Relaxed structures: VSn4S4Se6

In VSn4S4Se6, every Sn atom was replaced by Mo or Hf. Each began in the structure of VSn4S4Se6, and the atoms and the lattice relaxed within its symmetry.

VSn4S4Se6 (P3m1), spin-polarized, unstable to distortion according to a learned potential, relaxed in r2SCAN+rVV10 (VASP):
{"group": "P3m1", "cell": {"a": 3.727, "c": 29.922}, "sites": [["S", "1b", "1/3", "2/3", 0.0632], ["S", "1b", "1/3", "2/3", 0.2357], ["S", "1b", "1/3", "2/3", 0.8589], ["S", "1c", "2/3", "1/3", 0.1565], ["Se", "1b", "1/3", "2/3", 0.4387], ["Se", "1b", "1/3", "2/3", 0.6513], ["Se", "1c", "2/3", "1/3", 0.331], ["Se", "1c", "2/3", "1/3", 0.5437], ["Se", "1c", "2/3", "1/3", 0.7568], ["Se", "1c", "2/3", "1/3", 0.9611], ["Sn", "1a", 0, 0, 0.0147], ["Sn", "1a", 0, 0, 0.3847], ["Sn", "1a", 0, 0, 0.5975], ["Sn", "1a", 0, 0, 0.8104], ["V", "1a", 0, 0, 0.1959]]}

VMo4S4Se6 (P3m1), spin-polarized, unstable to distortion according to a learned potential, relaxed in r2SCAN+rVV10 (VASP) (doubtful):
{"group": "P3m1", "cell": {"a": 3.283, "c": 31.348}, "sites": [["Mo", "1a", 0, 0, 0.0104], ["Mo", "1a", 0, 0, 0.3889], ["Mo", "1a", 0, 0, 0.6], ["Mo", "1a", 0, 0, 0.8116], ["S", "1b", "1/3", "2/3", 0.058], ["S", "1b", "1/3", "2/3", 0.2388], ["S", "1b", "1/3", "2/3", 0.8594], ["S", "1c", "2/3", "1/3", 0.1488], ["Se", "1b", "1/3", "2/3", 0.443], ["Se", "1b", "1/3", "2/3", 0.6543], ["Se", "1c", "2/3", "1/3", 0.3347], ["Se", "1c", "2/3", "1/3", 0.5458], ["Se", "1c", "2/3", "1/3", 0.7568], ["Se", "1c", "2/3", "1/3", 0.9556], ["V", "1a", 0, 0, 0.1937]]}

VMo4S4Se6 (P3m1), held on the lattice of VSn4S4Se6, spin-polarized, relaxed in rev-vdW-DF2 (VASP):
{"group": "P3m1", "cell": {"a": 3.741, "c": 29.458}, "sites": [["Mo", "1a", 0, 0, 0.0123], ["Mo", "1a", 0, 0, 0.3914], ["Mo", "1a", 0, 0, 0.5982], ["Mo", "1a", 0, 0, 0.8079], ["S", "1b", "1/3", "2/3", 0.0513], ["S", "1b", "1/3", "2/3", 0.2406], ["S", "1b", "1/3", "2/3", 0.8473], ["S", "1c", "2/3", "1/3", 0.1582], ["Se", "1b", "1/3", "2/3", 0.4424], ["Se", "1b", "1/3", "2/3", 0.649], ["Se", "1c", "2/3", "1/3", 0.3405], ["Se", "1c", "2/3", "1/3", 0.5473], ["Se", "1c", "2/3", "1/3", 0.7552], ["Se", "1c", "2/3", "1/3", 0.9593], ["V", "1a", 0, 0, 0.199]]}
